Relaxed structures: In2PAs

The crystal structure of In2PAs was changed from P3m1 to R3m or P-4m2. The composition was held, and the atoms and the lattice relaxed within each structure's symmetry.

In2PAs (P3m1), relaxed in RPBE (SIESTA):
{"group": "P3m1", "cell": {"a": 4.352, "c": 7.147}, "sites": [["As", "1b", "1/3", "2/3", 0.8737], ["In", "1a", 0, 0, 0.0079], ["In", "1b", "1/3", "2/3", 0.4928], ["P", "1a", 0, 0, 0.3756]]}

In2PAs (P-4m2), relaxed in RPBE (SIESTA):
{"group": "P-4m2", "cell": {"a": 4.361, "c": 6.162}, "sites": [["As", "1b", 0.5, 0.5, 0], ["In", "2g", 0, 0.5, 0.2586], ["P", "1d", 0, 0, 0.5]]}
